Computed properties of Pd2Li13 (P-1)

This crystal was derived from Pd2Cu13 (P-1) by replacing Cu by Li.

Structure relaxed by r2SCAN in our DFT code. Relaxed separately: PBEsol (our DFT code) and the machine-learned potential PET-OMat-S.

Computing times, on virtual CPUs of a shared AMD EPYC server
Method | k-points | One run
r2SCAN (our DFT code) | 6×6×6 | 2.4 min on 1 CPU
r2SCAN (VASP) | 6×6×6 | not given
PBEsol (our DFT code) | 6×6×6 | 86 s on 1 CPU
HSE06 (our DFT code) | 6×6×6 | 88 s on 8 CPUs
PET-OMat-S | n/a | under 1 s on 1 CPU
One run is the wall time to compute the 15-atom cell from scratch, at fixed geometry with those k-points, plus any analysis of its bands, orbitals and charges, which differs between methods.

The cell's proportions changed by 47% as it relaxed. The density of states is a broadened average over interpolated bands, and can be 20% or more from the value at the Fermi level itself.

Triclinic, P-1 (No. 2), with a = 5.364 Å, b = 7.155 Å, c = 7.514 Å, α = 67.5°, β = 80.3°, γ = 81.1°
Li 1a (0, 0, 0), 2i (0.028, 0.411, 0.710), 2i (0.202, 0.165, 0.242), 2i (0.739, 0.406, 0.093), 2i (0.281, 0.001, 0.639), 2i (0.403, 0.390, 0.428), 2i (0.459, 0.799, 0.162)
Pd 2i (0.143, 0.778, 0.478)

Property | r2SCAN | PBEsol | PET-OMat-S
Formation energy (eV/atom) | −0.137 | −0.130 | −0.161
Volume per atom (Å³) | 17.42 | 16.86 | 17.13
Bulk modulus (GPa) | n/a | n/a | 19
Density of states within 0.4 eV of E_F (states/eV per atom) | 0.34 | 0.37 | n/a

It has no band gap in r2SCAN. It has none in HSE06 either.

At 0 K, PET-OMat-S finds no imaginary vibration in a supercell of 30 atoms.